FePd2PtNi4 (P4mm)

This crystal was derived from FeCo2PtNi4 (P4mm; itself made from Ni3Fe by substitution) by replacing Co by Pd.

We optimised the atoms and lattice with plane-wave PBE in VASP, keeping the symmetry. We then ran r2SCAN (VASP) on the result. For comparison we relaxed it with the machine-learned potential MACE-MPA-0.

Computing times, on virtual CPUs of a shared server
Method | k-points | Work | Runs | Total CPU time
PBE (VASP) | 11×11×5 | 5 cells of 8 atoms, relaxed | 39 | 6.4 h
r2SCAN (VASP) | 11×11×5 | 5 cells of 8 atoms, fixed geometry | 5 | 4.9 h
MACE-MPA-0 | n/a | 5 cells of 8 atoms, relaxed, some with phonons and elastic constants | 207 | 3.2 min
This crystal was computed as one of a series. A total includes any relaxation, mostly from another method's geometry, and further runs for band edges, spin states, other properties or references, whose cells and meshes can differ.

The density of states is a broadened average over interpolated bands, and can be 20% or more from the value at the Fermi level itself. The spins were started parallel, and another order may lie lower.

Property | Method and value
Formation energy (eV/atom) | PBE gives −0.046, MACE-MPA-0 gives −0.048
Spin moment per atom (μB) | PBE gives 0.80, r2SCAN gives 0.91
Volume per atom (Å³) | PBE gives 12.84, MACE-MPA-0 gives 12.91
Bulk modulus (GPa) | MACE-MPA-0 gives 199
Density of states at E_F (states/eV per atom) | PBE gives 1.23, r2SCAN gives 0.98

It has no band gap in PBE, and the states at the Fermi level are mainly Ni d.

At 0 K, MACE-MPA-0 finds no imaginary vibration in a supercell of 32 atoms.

{"space_group": "P4mm (No. 99)", "abc_angstrom": [3.749, 3.749, 7.31], "angles": [90, 90, 90], "sites": [["Fe", "1a", 0, 0, 0.5189], ["Pd", "2c", 0, 0.5, 0.2618], ["Ni", "1b", 0.5, 0.5, 0.9822], ["Ni", "2c", 0, 0.5, 0.7392], ["Ni", "1b", 0.5, 0.5, 0.5154], ["Pt", "1a", 0, 0, 0.9814]]}